Relaxed structures: MoFeAl6

Biaxial strain was applied to MoFeAl6 in the (100) plane. Positive strain is tensile. Indices refer to the conventional cell of the ordered crystal (C2/m). On the tetragonal axes of the simpler crystal in which Fe and Mo aren't told apart, (100) is of the type {001}. The atoms and the rest of the lattice relaxed, so that the only stress is the imposed one.

MoFeAl6 (C2/m), -2.4% biaxial strain in the (100) plane, relaxed in PBEsol (VASP):
{"group": "C2/m", "cell": {"a": 8.966, "b": 3.543, "c": 7.605, "beta": 115.09}, "sites": [["Al", "4i", 0.0018, 0.5, 0.2648], ["Al", "4i", 0.2446, 0.5, 0.621], ["Al", "4i", 0.2486, 0, 0.8732], ["Fe", "2c", 0, 0, 0.5], ["Mo", "2a", 0, 0, 0]]}

MoFeAl6 (C2/m), -1.2% biaxial strain in the (100) plane, relaxed in PBEsol (VASP):
{"group": "C2/m", "cell": {"a": 8.935, "b": 3.586, "c": 7.698, "beta": 115.57}, "sites": [["Al", "4i", 0.0018, 0.5, 0.264], ["Al", "4i", 0.2442, 0.5, 0.621], ["Al", "4i", 0.248, 0, 0.873], ["Fe", "2c", 0, 0, 0.5], ["Mo", "2a", 0, 0, 0]]}

MoFeAl6 (C2/m), +1.2% biaxial strain in the (100) plane, relaxed in PBEsol (VASP):
{"group": "C2/m", "cell": {"a": 8.875, "b": 3.673, "c": 7.885, "beta": 116.57}, "sites": [["Al", "4i", 0.0019, 0.5, 0.262], ["Al", "4i", 0.243, 0.5, 0.6208], ["Al", "4i", 0.2469, 0, 0.8725], ["Fe", "2c", 0, 0, 0.5], ["Mo", "2a", 0, 0, 0]]}

MoFeAl6 (C2/m), +2.4% biaxial strain in the (100) plane, relaxed in PBEsol (VASP):
{"group": "C2/m", "cell": {"a": 8.846, "b": 3.717, "c": 7.979, "beta": 117.08}, "sites": [["Al", "4i", 0.0021, 0.5, 0.261], ["Al", "4i", 0.2422, 0.5, 0.6207], ["Al", "4i", 0.2462, 0, 0.8721], ["Fe", "2c", 0, 0, 0.5], ["Mo", "2a", 0, 0, 0]]}

MoFeAl6 (C2/m), +2.4% biaxial strain in the (100) plane, other dimensions held, relaxed in PBEsol (VASP):
{"group": "C2/m", "cell": {"a": 8.946, "b": 3.717, "c": 7.979, "beta": 116.61}, "sites": [["Al", "4i", 0.0022, 0.5, 0.2618], ["Al", "4i", 0.2425, 0.5, 0.6209], ["Al", "4i", 0.2468, 0, 0.8729], ["Fe", "2c", 0, 0, 0.5], ["Mo", "2a", 0, 0, 0]]}
